Relaxed structures: HfTiNbSi6

Films of HfTiNbSi6 with (110) faces were cut to different thicknesses. Each has the bulk's composition, and bare surfaces. Indices refer to the conventional cell of the ordered crystal (Imm2). On the tetragonal axes of the simpler crystal in which Ti and Nb aren't told apart, (110) is of the type {110}. The in-plane lattice was held at the bulk's, and all atoms relaxed.

HfTiNbSi6 (Imm2), relaxed in PBEsol:
{"group": "Imm2", "cell": {"a": 3.214, "b": 3.251, "c": 25.381}, "sites": [["Hf", "2a", 0, 0, 0.6668], ["Nb", "2a", 0, 0, 0.9972], ["Si", "2a", 0, 0, 0.1019], ["Si", "2a", 0, 0, 0.2327], ["Si", "2a", 0, 0, 0.4419], ["Si", "2a", 0, 0, 0.5516], ["Si", "2a", 0, 0, 0.7824], ["Si", "2a", 0, 0, 0.8898], ["Ti", "2a", 0, 0, 0.3357]]}

The (110) surface of HfTiNbSi6 (Imm2), 4.6 Å film, relaxed in r2SCAN:
18
Lattice="4.5931 0 0 -2.2965 12.7208 0 0 0 15.2857" pbc="T T F"
Si 0.026 1.467 6.332
Si 0.026 7.024 6.34
Si 2.323 11.098 6.434
Hf 0.026 4.24 6.597
Si 0.026 10.067 6.565
Si 2.323 2.513 6.672
Si 2.322 6.008 6.709
Ti 2.323 8.521 6.745
Nb 0.026 12.667 6.798
Ti 0.026 8.521 8.541
Nb -2.27 12.667 8.488
Si 0.026 2.513 8.613
Si 0.026 6.008 8.577
Hf 2.323 4.24 8.688
Si 2.323 10.067 8.721
Si 2.323 7.024 8.946
Si 0.026 11.098 8.851
Si 2.323 1.467 8.953

The (110) surface of HfTiNbSi6 (Imm2), 4.6 Å film, relaxed in PBEsol:
18
Lattice="4.5717 0 0 -2.2859 12.69 0 0 0 15.2857" pbc="T T F"
Si 0.026 1.445 6.366
Si 0.026 7.038 6.402
Si 2.312 11.089 6.444
Si 2.312 2.524 6.649
Hf 0.026 4.232 6.599
Si 0.026 10.02 6.563
Si 2.312 5.965 6.668
Ti 2.312 8.504 6.727
Nb 0.027 12.633 6.786
Nb -2.26 12.633 8.5
Si 0.026 2.524 8.637
Si 0.026 5.965 8.617
Ti 0.026 8.504 8.559
Hf 2.312 4.232 8.687
Si 2.312 10.02 8.723
Si 0.026 11.089 8.841
Si 2.312 1.445 8.92
Si 2.312 7.038 8.884

The (110) surface of HfTiNbSi6 (Imm2), 6.9 Å film, relaxed in r2SCAN:
27
Lattice="4.5931 0 0 -2.2965 12.7208 0 0 0 17.5713" pbc="T T F"
Ti 2.331 8.589 6.449
Si 0.035 1.255 6.491
Si 0.035 7.273 6.524
Nb 0.035 12.606 6.456
Si 2.331 2.479 6.615
Si 0.035 9.906 6.613
Si 2.331 11.25 6.551
Hf 0.035 4.24 6.744
Si 2.331 6.016 6.72
Si 2.331 1.173 8.786
Si 0.035 2.467 8.786
Hf 2.331 4.205 8.786
Si 0.035 6.024 8.786
Si 2.331 7.376 8.786
Ti 0.035 8.577 8.786
Si 2.331 9.875 8.786
Si 0.035 11.276 8.786
Nb -2.262 12.611 8.786
Hf 0.035 4.24 10.827
Si 2.331 6.016 10.851
Si 2.331 2.479 10.956
Si 0.035 7.273 11.047
Si 0.035 9.906 10.959
Si 2.331 11.25 11.02
Si 0.035 1.255 11.08
Ti 2.331 8.589 11.122
Nb 0.035 12.606 11.115

The (110) surface of HfTiNbSi6 (Imm2), 6.9 Å film, relaxed in PBEsol:
27
Lattice="4.5717 0 0 -2.2859 12.69 0 0 0 17.5713" pbc="T T F"
Si 0.035 1.255 6.494
Si 0.035 7.238 6.537
Ti 2.32 8.563 6.457
Nb 0.035 12.582 6.471
Si 2.321 2.488 6.624
Si 0.035 9.895 6.623
Si 2.321 11.221 6.555
Hf 0.035 4.23 6.742
Si 2.321 5.983 6.708
Si 2.321 1.172 8.786
Si 0.035 2.473 8.786
Hf 2.321 4.201 8.786
Si 0.035 5.998 8.786
Si 2.321 7.35 8.786
Ti 0.035 8.553 8.786
Si 2.321 9.849 8.786
Si 0.035 11.256 8.786
Nb -2.251 12.585 8.786
Hf 0.035 4.23 10.829
Si 2.32 2.488 10.947
Si 2.321 5.983 10.864
Si 0.035 9.895 10.949
Si 0.035 7.238 11.034
Si 2.321 11.221 11.016
Si 0.035 1.255 11.077
Ti 2.321 8.563 11.114
Nb 0.035 12.582 11.1

The (110) surface of HfTiNbSi6 (Imm2), 9.1 Å film, relaxed in r2SCAN:
36
Lattice="4.5931 0 0 -2.2965 12.7208 0 0 0 19.857" pbc="T T F"
Nb 0.044 12.611 6.424
Si 0.044 1.271 6.496
Si 2.34 2.493 6.547
Hf 0.044 4.238 6.54
Ti 2.34 8.587 6.455
Si 2.34 6.015 6.597
Si 0.044 7.23 6.553
Si 0.044 9.905 6.6
Si 2.34 11.256 6.572
Hf 2.34 4.236 8.722
Si 2.34 1.261 8.751
Si 0.044 2.589 8.782
Si 0.044 5.924 8.774
Si 2.34 7.207 8.788
Ti 0.044 8.543 8.778
Si 2.34 9.909 8.792
Si 0.044 11.282 8.759
Nb -2.253 12.652 8.769
Si 0.044 1.261 11.106
Si 2.34 2.589 11.075
Hf 0.044 4.236 11.135
Si 2.34 5.924 11.083
Si 0.044 7.207 11.069
Ti 2.34 8.543 11.079
Si 0.044 9.909 11.065
Si 2.34 11.282 11.098
Nb 0.044 12.652 11.088
Si 0.044 2.493 13.31
Hf 2.34 4.238 13.317
Si 0.044 6.015 13.26
Si 2.34 7.23 13.304
Si 2.34 9.905 13.257
Si 0.044 11.256 13.285
Si 2.34 1.271 13.361
Ti 0.044 8.587 13.402
Nb -2.253 12.611 13.433

The (110) surface of HfTiNbSi6 (Imm2), 9.1 Å film, relaxed in PBEsol:
36
Lattice="4.5717 0 0 -2.2859 12.69 0 0 0 19.857" pbc="T T F"
Nb 0.043 12.59 6.446
Si 0.043 1.283 6.516
Hf 0.043 4.229 6.542
Ti 2.329 8.557 6.475
Si 2.329 2.505 6.558
Si 2.329 5.98 6.605
Si 0.043 7.189 6.57
Si 0.043 9.893 6.618
Si 2.329 11.224 6.584
Hf 2.329 4.226 8.719
Si 2.329 1.264 8.759
Si 0.043 2.604 8.795
Si 0.043 5.885 8.791
Si 2.329 7.188 8.793
Ti 0.043 8.517 8.779
Si 2.329 9.878 8.8
Si 0.043 11.26 8.771
Nb -2.242 12.627 8.774
Si 0.043 1.264 11.098
Si 2.329 2.604 11.062
Hf 0.043 4.226 11.138
Si 2.329 5.885 11.066
Si 0.043 7.188 11.064
Ti 2.329 8.517 11.078
Si 0.043 9.878 11.057
Si 2.329 11.26 11.086
Nb 0.043 12.627 11.083
Si 2.329 9.893 13.239
Si 2.329 1.283 13.341
Si 0.043 2.505 13.299
Hf 2.329 4.229 13.315
Si 0.043 5.98 13.252
Si 2.329 7.189 13.287
Si 0.043 11.224 13.273
Ti 0.043 8.557 13.382
Nb -2.242 12.59 13.411
